Trigonal Na2BeGeCl6 from first principles

This crystal was built from K2BeGeCl6 (R3) by replacing K by Na.

Method
PBEsol: plane-wave DFT (GPAW), gave the structure
G0W0@PBE: many-body GW (VASP), at the PBEsol geometry
MACE-MPA-0: machine-learned potential, relaxed for itself
r2SCAN: meta-GGA DFT (GPAW), relaxed for itself

Computing times, on virtual CPUs of a shared Intel Xeon server
Method | k-points | One run
PBEsol (GPAW) | 5×5×5 | 2.5 min on 2 CPUs
r2SCAN (GPAW) | 5×5×5 | 2.7 min on 8 CPUs
HSE06 (VASP) | 3×3×3 | not given
G0W0@PBE (VASP) | 4×4×4 | not given
evGW@r2SCAN (VASP) | 2×2×2 | not given
G0W0+BSE (VASP) | 4×4×4 | not given
MACE-MPA-0 | n/a | under 1 s on 1 CPU
One run is the wall time to compute the 10-atom cell from scratch, at fixed geometry with those k-points, plus any analysis of its bands, orbitals and charges, which differs between methods. Semilocal runs correct the energies, forces and stresses of HSE06 (VASP) for a coarse k-mesh, and a single run's time leaves them out. The time of a method with +BSE in its name includes its semilocal bands and screening, but not the run whose gap it borrows.

The G0W0@PBE gap is rough, as its basis and k-mesh aren't fully converged.

Properties
Property | PBEsol | G0W0@PBE | MACE-MPA-0 | r2SCAN
Band gap (eV) | 4.01 | 6.22 | n/a | 4.61
Formation energy (eV/atom) | −1.411 | n/a | −1.502 | n/a
Volume per atom (Å³) | 24.71 | n/a | 27.07 | 24.99
Bulk modulus (GPa) | 16 | n/a | 14 | 17
Harmonic-mean electron mass (m_e) | 1.289 | n/a | n/a | n/a
Shear modulus (GPa) | 6 | n/a | 5 | 8
Debye temperature from elasticity (K) | 191 | n/a | 179 | 210

In PBEsol the gap is indirect; the valence edge is mainly Cl p and Ge s. evGW@r2SCAN tends to overestimate gaps. The self-consistent evGW@r2SCAN in the program VASP gives a band gap of 7.18 eV. Excitons were added by the Bethe-Salpeter equation (G0W0+BSE, in VASP), on PBEsol bands moved rigidly to the gap of G0W0@PBE. In tests, such excitons' binding energies lay up to 35% above those of published calculations. The ions are held still. In a polar crystal their screening weakens the real binding, at times severalfold if it is well under 1 eV. The equation's k-mesh and limited bands can put its refractive index 5% off, or 10% near the absorption edge. Too narrow a borrowed gap puts the excitons too low by as much, and an index too high. In G0W0+BSE, the lowest direct exciton's binding energy is 1.29 eV, the lowest bright exciton's energy is 5.05 eV and the mean refractive index at 589 nm is 1.82. The binding energy counts from the smallest direct gap, and that exciton is bright.

Stability
At 0 K, PBEsol finds no imaginary vibration at the zone centre.

Structure
Trigonal, R3 (No. 146, hexagonal axes), with a = 6.559 Å, c = 19.892 Å
Be 3a (0, 0, 0.2404)
Cl 9b (0.6483, 0.0131, 0.0694), 9b (0.0065, 0.2982, 0.2403)
Na 3a (0, 0, 0.9948), 3a (0, 0, 0.4881)
Ge 3a (0, 0, 0.7966)

Na has 6 Cl at 2.76 to 2.93 Å; Be has 3 Cl at 1.93 Å; Ge has 3 Cl at 2.37 Å.